Trigonal RuNiCu2 from first principles

The starting structure is that of Ni (Fm-3m), with 1/2 of the Ni replaced by Cu and 1/4 of the Ni replaced by Ru in one ordered arrangement.

How was it computed?
PBE: plane-wave DFT (VASP), gave the structure
PET-OMat-S: machine-learned potential, relaxed for itself

Computing times, on virtual CPUs of a shared server
Method | k-points | One run
PBE (VASP) | 17×17×17 | 3.8 min on 1 CPU
LAK (VASP) | 17×17×17 | 5.8 min on 4 CPUs
PET-OMat-S | n/a | under 1 s on 1 CPU
One run is the wall time to compute the 4-atom cell from scratch, at fixed geometry with those k-points, plus any analysis of its bands, orbitals and charges, which differs between methods.

The properties listed below are for a state with no moment on Ni. The plasma energy is the unscreened one, from the bands' slopes on the Fermi surface, which was sampled on a fine grid of its own, and not on the k-mesh. It is not the plasmon's energy, which is shifted by transitions between bands. Among metals that have been measured, Drude fits to optical data mostly come within 10% of such values for simple and noble metals. They are up to about 40% lower for transition metals and their compounds, and lower still for strongly correlated ones. The mean over directions is a root mean square. The product ρλ of resistivity and mean free path follows from the Fermi surface alone, which was sampled on a fine grid of its own, and not on the k-mesh. It assumes one mean free path λ for all electrons, and gives neither ρ nor λ by itself. The smaller it is, the less resistivity a thin film's or wire's surfaces add. As a guide to real films it is rough: among metals that have been measured, fits to resistivity against thickness match it for some, and are larger for most, at times tenfold. The mean over directions is a harmonic one, and can be far from the value in any one direction: here the values in the basal plane and along c differ by a factor of up to 1.6.

What does the calculation predict?
Property | Method and value
Formation energy (eV/atom) | PBE gives 0.123, PET-OMat-S gives 0.124
Volume per atom (Å³) | PBE gives 12.34, PET-OMat-S gives 12.22
Drude plasma energy (mean over directions), in eV | PBE gives 5.55
Resistivity times mean free path, ρλ (mean over directions), in 10⁻¹⁶ Ω m² | PBE gives 7.46

It has no band gap in PBE, and the states at the Fermi level are mainly Ni d and Ru d.

What is known of its stability?
At 0 K, PET-OMat-S finds no imaginary vibration in a supercell of 64 atoms. In PBE it is unstable against its elements.

Where are the atoms?
The crystal is trigonal (R3m). Its primitive cell in extended XYZ format, in Å:
4
Lattice="-2.6066 0 0 1.3033 -2.2574 0 1.3033 0.7525 8.3906" pbc="T T T"
Ni 1.303 -0.752 4.209
Cu 0 -1.505 8.341
Cu 0 0 6.259
Ru 0 -1.505 2.168